Relaxed structures: TaRu6Al5

One point defect at a time was put into TaRu6Al5: Ru vacancy (next to 6 Al, 6 Ru and 2 Ta); Ru vacancy (next to 7 Al, 6 Ru and 1 Ta). The perfect cell has 36 atoms. Its lattice was held, and the atoms relaxed.

TaRu6Al5 (Cmmm), relaxed in r2SCAN:
{"group": "Cmmm", "cell": {"a": 4.272, "b": 12.755, "c": 6.031}, "sites": [["Al", "2d", 0, 0, 0.5], ["Al", "4i", 0, 0.3333, 0], ["Al", "4j", 0, 0.3345, 0.5], ["Ru", "4l", 0, 0.5, 0.2557], ["Ru", "8n", 0, 0.1688, 0.2527], ["Ta", "2a", 0, 0, 0]]}

A neutral Ru vacancy (next to 6 Al, 6 Ru and 2 Ta) in TaRu6Al5 (Cmmm), 36-atom cell, relaxed in r2SCAN:
35
Lattice="-4.2716 0 6.0315 6.4074 -6.3773 0 6.4074 6.3773 0" pbc="T T T"
Ta 0.043 0 0.03
Ta 4.22 0 0.033
Ta 8.548 0 0.004
Ru 6.409 -4.239 1.514
Ru 8.543 -2.173 1.526
Ru 4.271 -2.141 1.519
Ru 10.691 0 1.532
Ru 4.271 2.141 1.519
Ru 8.543 2.173 1.526
Ru 6.409 4.239 1.514
Ru 6.397 0 1.552
Al 4.264 -4.265 3.02
Al 2.128 -2.094 3.005
Al 6.423 -2.112 3.031
Al 0.028 0 3.001
Al 4.242 0 3.001
Al 8.545 0 3.005
Al 2.128 2.094 3.005
Al 6.423 2.112 3.031
Al 4.264 4.265 3.02
Ru 2.147 -4.236 4.521
Ru 0.001 -2.129 4.503
Ru 4.258 -2.127 4.484
Ru -2.131 0 4.5
Ru 2.106 0 4.528
Ru 6.433 0 4.507
Ru 0.001 2.129 4.503
Ru 4.258 2.127 4.484
Ru 2.147 4.236 4.521
Al 4.28 -4.23 6.023
Al 2.138 -2.132 6.027
Al 6.398 -2.132 6.015
Al 2.138 2.132 6.027
Al 6.398 2.132 6.015
Al 4.28 4.23 6.023

A neutral Ru vacancy (next to 6 Al, 6 Ru and 2 Ta) in TaRu6Al5 (Cmmm), 36-atom cell, relaxed in PBEsol:
35
Lattice="-4.2615 0 6.0111 6.3923 -6.3612 0 6.3923 6.3612 0" pbc="T T T"
Ta 0.047 0 0.026
Ta 4.206 0 0.039
Ta 8.528 0 0.008
Ru 6.39 -4.226 1.505
Ru 8.523 -2.172 1.523
Ru 4.264 -2.138 1.515
Ru 10.67 0 1.526
Ru 4.264 2.138 1.515
Ru 8.523 2.172 1.523
Ru 6.39 4.226 1.505
Ru 6.38 0 1.557
Al 4.258 -4.252 3.009
Al 2.122 -2.069 2.985
Al 6.406 -2.113 3.022
Al 0.045 0 2.983
Al 4.212 0 2.989
Al 8.529 0 2.994
Al 2.122 2.069 2.985
Al 6.406 2.113 3.022
Al 4.258 4.252 3.009
Ru 2.142 -4.222 4.502
Ru 0.003 -2.122 4.488
Ru 4.246 -2.124 4.472
Ru -2.122 0 4.474
Ru 2.1 0 4.526
Ru 6.416 0 4.488
Ru 0.003 2.122 4.488
Ru 4.246 2.124 4.472
Ru 2.142 4.222 4.502
Al -2.123 -2.127 6.01
Al 2.133 -2.122 6.01
Al 6.382 -2.124 5.994
Al -2.123 2.127 6.01
Al 2.133 2.122 6.01
Al 6.382 2.124 5.994

A neutral Ru vacancy (next to 7 Al, 6 Ru and 1 Ta) in TaRu6Al5 (Cmmm), 36-atom cell, relaxed in r2SCAN:
35
Lattice="-4.2716 0 6.0315 6.4074 -6.3773 0 6.4074 6.3773 0" pbc="T T T"
Al 2.146 -2.125 0.015
Ta 8.544 0.026 0.017
Al 2.148 2.133 0.012
Al 6.39 2.117 0.011
Ru 6.389 -4.223 1.521
Ru 4.267 -2.154 1.531
Ru 8.543 -2.141 1.523
Ru 2.136 -0.012 1.538
Ru 6.417 0.001 1.535
Ru 10.667 0.009 1.531
Ru 4.288 2.144 1.528
Ru 6.413 4.224 1.522
Al 4.279 -4.265 3.014
Al 2.13 -2.114 3.006
Al 6.42 -2.117 3.028
Al 0.01 -0.001 3.016
Al 4.265 0.003 3.023
Al 8.538 -0.011 3.014
Al 2.121 2.105 2.995
Al 6.419 2.101 3.01
Al 4.267 4.273 3.009
Ru 2.145 -4.223 4.503
Ru -0.005 -2.175 4.505
Ru 4.259 -2.132 4.512
Ru -2.144 0.008 4.477
Ru 2.139 0.008 4.495
Ru 6.412 0.011 4.486
Ru -0.001 2.148 4.507
Ru 4.263 2.158 4.524
Ru 2.157 4.202 4.527
Al 2.137 -2.12 6.027
Al 6.398 -2.132 6.026
Ta -0.007 -0.004 6.02
Al 6.408 2.125 6.03
Ta 2.142 6.375 6.02

A neutral Ru vacancy (next to 7 Al, 6 Ru and 1 Ta) in TaRu6Al5 (Cmmm), 36-atom cell, relaxed in PBEsol:
35
Lattice="-4.2615 0 6.0111 6.3923 -6.3612 0 6.3923 6.3612 0" pbc="T T T"
Al 2.141 -2.131 0.026
Ta 8.524 0.029 0.017
Al 2.142 2.124 0.015
Al 6.391 2.109 0.012
Al 10.638 2.118 0.014
Ru 6.37 -4.211 1.525
Ru 4.267 -2.142 1.528
Ru 8.522 -2.134 1.519
Ru 2.132 -0.016 1.537
Ru 6.403 0 1.529
Ru 10.641 0.006 1.529
Ru 4.282 2.14 1.517
Ru 6.388 4.217 1.515
Al 4.243 -4.251 2.997
Al 2.124 -2.134 2.981
Al 6.407 -2.108 3.022
Al 0.007 -0.004 3.007
Al 4.26 0.005 3.011
Al 8.518 0.007 3
Al 2.12 2.103 2.985
Al 6.426 2.1 2.986
Al 4.256 4.259 3.001
Ru 2.136 -4.21 4.506
Ru -0.004 -2.173 4.491
Ru 4.248 -2.127 4.495
Ru -2.141 0.007 4.462
Ru 2.135 0.003 4.473
Ru 6.398 0.017 4.47
Ru -0.002 2.143 4.49
Ru 4.258 2.152 4.498
Ru 2.152 4.194 4.512
Al 2.134 -2.11 6.009
Al 6.38 -2.12 6.002
Ta -0.007 -0.004 5.996
Ta 2.136 6.36 6.003
